Ti3Rh6Sn2Ge (Immm)

This crystal was built from TiRh2Sn (I4/mmm) by replacing 33.3% of the Sn by Ge in an ordered pattern.

How was it computed?
We optimised the atoms and lattice with plane-wave r2SCAN, keeping the symmetry. For comparison we relaxed it with the hybrid HSE06, PBEsol and the machine-learned potential PET-OMAD-S.

Computing times, on virtual CPUs of a shared AMD EPYC server
Method | k-points | One run
r2SCAN | 8×8×8 | 2.4 min on 1 CPU
PBEsol | 8×8×8 | 97 s on 1 CPU
r2SCAN+SOC | 8×8×8 | 1.9 min on 4 CPUs
HSE12 | 8×8×8 | 77 s on 16 CPUs
HSE06 | 8×8×8 | 69 s on 16 CPUs
PET-OMAD-S | n/a | under 1 s on 1 CPU
One run is the wall time to compute the 12-atom cell from scratch, at fixed geometry with those k-points, plus any analysis of its bands, orbitals and charges, which differs between methods.

HSE06 tends to make a metal's bands too wide and its moments too large, so a GGA is often nearer to measurement. The density of states is a broadened average over interpolated bands, and can be 20% or more from the value at the Fermi level itself.

What does the calculation predict?
Property | r2SCAN | HSE06 | PBEsol | PET-OMAD-S
Formation energy (eV/atom) | −0.803 | −0.996 | −0.786 | −0.772
Volume per atom (Å³) | 15.05 | 14.86 | 14.81 | 14.78
Bulk modulus (GPa) | 204 | n/a | 209 | 192
Density of states within 0.4 eV of E_F (states/eV per atom) | 0.49 | 0.26 | 0.53 | n/a
Shear modulus (GPa) | 76 | n/a | 77 | 76
Debye temperature from elasticity (K) | 375 | n/a | 377 | 375

It has no band gap in r2SCAN, and the states at the Fermi level are mainly Rh d and Ti d. It has none in HSE12 or HSE06 either.

What is known of its stability?
At 0 K, PBEsol finds no imaginary vibration at the zone centre.

Where are the atoms?
Orthorhombic, Immm (No. 71), with a = 4.093 Å, b = 7.172 Å, c = 12.305 Å
Ti 2a (0, 0, 0), 4i (0, 0, 0.3320)
Rh 4h (0, 0.222, 1/2), 8l (0, 0.265, 0.1643)
Ge 2d (0, 1/2, 0)
Sn 4j (1/2, 0, 0.1602)